Crystal record: Ag5In (Pmm2)

The starting structure is that of Ag (P6_3/mmc), with 1/6 of the Ag replaced by In in one ordered arrangement.

The geometry is from PBEsol (VASP, 500 eV cutoff) under symmetry constraints. Values from the machine-learned potential PET-OMat-S follow a separate relaxation.

Computing times, on virtual CPUs of a shared server
Method | k-points | One run
PBEsol (VASP) | 11×7×2 | 2.6 min on 4 CPUs
MS2 (VASP) | 11×7×2 | 3.8 min on 8 CPUs
PET-OMat-S | n/a | under 1 s on 1 CPU
One run is the wall time to compute the 12-atom cell from scratch, at fixed geometry with those k-points, plus any analysis of its bands, orbitals and charges, which differs between methods.

The density of states is a broadened average over interpolated bands, and can be 20% or more from the value at the Fermi level itself.

Orthorhombic, Pmm2 (No. 25), with a = 3.019 Å, b = 4.687 Å, c = 14.878 Å
Ag 1c (1/2, 0, 0.9419), 1d (1/2, 1/2, 0.7141), 1a (0, 0, 0.7680), 1b (0, 1/2, 0.5553), 1c (1/2, 0, 0.6035), 1d (1/2, 1/2, 0.3961), 1a (0, 0, 0.4408), 1b (0, 1/2, 0.2368), 1c (1/2, 0, 0.2791), 1a (0, 0, 0.1136)
In 1b (0, 1/2, 0.8798), 1d (1/2, 1/2, 0.0709)

Method | Formation energy (eV/atom) | Volume per atom (Å³) | Bulk modulus (GPa) | Density of states within 0.4 eV of E_F (states/eV per atom)
PBEsol | −0.007 | 17.55 | n/a | 0.28
PET-OMat-S | −0.008 | 18.83 | 76 | n/a

It has no band gap in PBEsol, and the states at the Fermi level are mainly Ag d and Ag p.

At 0 K, PET-OMat-S finds no imaginary vibration in a supercell of 48 atoms.